Relaxed structures: Ni3Ag6In2

In Ni3Ag6In2, a fraction x of the In atoms was replaced by Sb. Every composition used one cell of 11 atoms with 2 of these sites, and the atoms and the lattice relaxed.

Ni3Ag6In2 (C2/m), relaxed in PBEsol:
{"group": "C2/m", "cell": {"a": 8.704, "b": 4.006, "c": 10.204, "beta": 106.47}, "sites": [["Ag", "4i", 0.0441, 0.5, 0.8219], ["Ag", "4i", 0.1313, 0.5, 0.4559], ["Ag", "4i", 0.2298, 0.5, 0.0902], ["In", "4i", 0.1844, 0, 0.2746], ["Ni", "2a", 0, 0, 0], ["Ni", "4i", 0.0869, 0, 0.6313]]}

Ni3Ag6In2 (C2/m), relaxed in HSEsol:
{"group": "C2/m", "cell": {"a": 8.623, "b": 4.022, "c": 10.257, "beta": 107.04}, "sites": [["Ag", "4i", 0.0438, 0.5, 0.8218], ["Ag", "4i", 0.1309, 0.5, 0.4555], ["Ag", "4i", 0.2293, 0.5, 0.0897], ["In", "4i", 0.1846, 0, 0.2749], ["Ni", "2a", 0, 0, 0], ["Ni", "4i", 0.0902, 0, 0.6359]]}

Ni3Ag6InSb (Cm), relaxed in HSE06:
{"group": "Cm", "cell": {"a": 8.694, "b": 4.058, "c": 10.726, "beta": 108.04}, "sites": [["Ag", "2a", 0.0433, 0.5, 0.8263], ["Ag", "2a", 0.1307, 0.5, 0.4485], ["Ag", "2a", 0.2263, 0.5, 0.0896], ["Ag", "2a", 0.2734, 0, 0.9183], ["Ag", "2a", 0.3736, 0, 0.5423], ["Ag", "2a", 0.4565, 0, 0.1789], ["In", "2a", 0.1859, 0, 0.2726], ["Ni", "2a", 0.1001, 0, 0.6541], ["Ni", "2a", 0.4068, 0.5, 0.3582], ["Ni", "2a", 0.4953, 0.5, 0.9946], ["Sb", "2a", 0.3081, 0.5, 0.7166]]}

Ni3Ag6InSb (Cm), relaxed in HSEsol:
{"group": "Cm", "cell": {"a": 8.585, "b": 4.012, "c": 10.516, "beta": 107.83}, "sites": [["Ag", "2a", 0.0446, 0.5, 0.8261], ["Ag", "2a", 0.1304, 0.5, 0.4494], ["Ag", "2a", 0.2271, 0.5, 0.0903], ["Ag", "2a", 0.2733, 0, 0.9174], ["Ag", "2a", 0.3719, 0, 0.5419], ["Ag", "2a", 0.4563, 0, 0.1789], ["In", "2a", 0.185, 0, 0.2725], ["Ni", "2a", 0.0979, 0, 0.6519], ["Ni", "2a", 0.4079, 0.5, 0.3602], ["Ni", "2a", 0.4951, 0.5, 0.9937], ["Sb", "2a", 0.3104, 0.5, 0.7177]]}
